Trigonal MgLa3Zn4 from first principles

The starting structure is a calculated one from the Alexandria database (agm005949473).

How was it computed?
We optimised the atoms and lattice with plane-wave r2SCAN in our DFT code, keeping the symmetry. We then ran the hybrid HSE06 (our DFT code) on the result. For comparison we relaxed it with PBEsol (our DFT code) and the machine-learned potential PET-OMat-S.

Computing times, on virtual CPUs of a shared Intel Xeon server
Method | k-points | One run
r2SCAN (our DFT code) | 8×8×8 | 2 min on 2 CPUs
r2SCAN (VASP) | 8×8×8 | not given
PBEsol (our DFT code) | 8×8×8 | 66 s on 2 CPUs
MS1 (VASP) | 8×8×8 | not given
HSE06 (our DFT code) | 8×8×8 | 2.1 min on 12 CPUs
PET-OMat-S | n/a | under 1 s on 1 CPU
One run is the wall time to compute the 8-atom cell from scratch, at fixed geometry with those k-points, plus any analysis of its bands, orbitals and charges, which differs between methods.

HSE06 tends to make a metal's bands too wide and its moments too large, so a GGA is often nearer to measurement. The density of states is a broadened average over interpolated bands, and can be 20% or more from the value at the Fermi level itself.

What does the calculation predict?
Formation energy (eV/atom): r2SCAN gives −0.285, PBEsol gives −0.244, PET-OMat-S gives −0.287
Volume per atom (Å³): r2SCAN gives 24.62, PBEsol gives 23.55, PET-OMat-S gives 25.02
Bulk modulus (GPa): PBEsol gives 52, PET-OMat-S gives 45
Density of states at E_F (states/eV per atom): r2SCAN gives 0.76, HSE06 gives 0.65, PBEsol gives 0.79
Shear modulus (GPa): PBEsol gives 23, PET-OMat-S gives 19
Debye temperature from elasticity (K): PBEsol gives 224, PET-OMat-S gives 204

It has no band gap in r2SCAN. It has none in HSE06 either.

What is known of its stability?
At 0 K, PBEsol finds no imaginary vibration at the zone centre, though PET-OMat-S finds a vibration that is very soft or unstable.

Where are the atoms?
The crystal is trigonal (R-3m). Its primitive cell in POSCAR format:
MgLa3Zn4
1.0
2.5617 4.4371 0
-2.5617 4.4371 0
0 -2.958 8.6624
Mg Zn La
1 4 3
Direct
0.5 0.5 0.5
0.1266 0.1266 0.3797
0.8734 0.8734 0.6203
0.3769 0.3769 0.1307
0.6231 0.6231 0.8693
0 0 0
0.2431 0.2431 0.7294
0.7569 0.7569 0.2706